Crystal record: Ba2SbAsO6 (Cm)

Ba2SbAsO6 was modelled from BaBiO3 (C2/m) by making a 2 + 2 superlattice of Bi and Sb (001) planes, then replacing Bi by As.

How was it computed?
Structure relaxed by r2SCAN in the program VASP. Also run on that structure: the hybrid HSE06 (VASP).

Computing times, on virtual CPUs of a shared Intel Xeon server
Method | k-points | One run
r2SCAN (VASP) | 4×4×2 | not given
rSCAN (GPAW) | 4×4×2 | 11 min on 8 CPUs
TASK (VASP) | 4×4×2 | not given
B3PW91 (VASP) | 2×2×1 | not given
HSE06 (VASP) | 2×2×1 | not given
One run is the wall time to compute the 20-atom cell from scratch, at fixed geometry with those k-points, plus any analysis of its bands, orbitals and charges, which differs between methods.

Spin-orbit coupling is left out of the properties listed below, though the crystal holds Sb. Optical values are for the mean permittivity over polarisations, from direct transitions, broadened by 0.1 eV or more, and lack excitons, local fields and phonons. They have a k-mesh of their own, which can leave them a few per cent off. For HSE06 they come from the transitions of r2SCAN, all moved by the difference between the direct gaps, which can jump by a few tenths of an eV where that gap changes its k-point or its bands. The onset of absorption is not the band gap. In tests on known crystals, it was typically 23% too low in PBEsol and 8% too low in r2SCAN, but 9% too high with the hybrid HSE06.

What does the calculation predict?
Property | Method and value
Band gap (eV) | r2SCAN gives 0.92, HSE06 gives 1.40
Formation energy (eV/atom) | r2SCAN gives −2.242
Volume per atom (Å³) | r2SCAN gives 15.06
Onset of strong absorption (10 per μm), in eV | HSE06 gives 2.38

In r2SCAN the gap is indirect. In GPAW, PBEsol gives a band gap of 0.46 eV (while in VASP it gives 0.38 eV). PBEsol in the program VASP disagrees on the band gap, giving 0.38 eV. The hybrid B3PW91 in the program VASP disagrees on the band gap, giving 1.81 eV.

What is known of its stability?
At 0 K, the machine-learned potential SevenNet-l3i5+D3(BJ) finds it unstable against strain.

Where are the atoms?
The crystal is monoclinic, Cm (No. 8), with a = 10.436 Å, b = 5.845 Å, c = 10.422 Å, β = 108.7°. Its sites are O 2a (0.8763, 0, 0.1258), 2a (0.3491, 0, 0.5674), 2a (0.6561, 0, 0.3686), 2a (0.1482, 0, 0.9016), 4b (0.1350, 0.245, 0.1324), 4b (0.1086, 0.228, 0.6539), 4b (0.3830, 0.248, 0.3533), 4b (0.4077, 0.261, 0.8979); Ba 2a (0.1158, 0, 0.3774), 2a (0.6137, 0, 0.8677), 2a (0.3840, 0, 0.1116), 2a (0.8471, 0, 0.6333); Sb 2a (0.0142, 0, 0.0059), 2a (0.7580, 0, 0.2459); As 2a (0.4607, 0, 0.4755), 2a (0.2083, 0, 0.7440).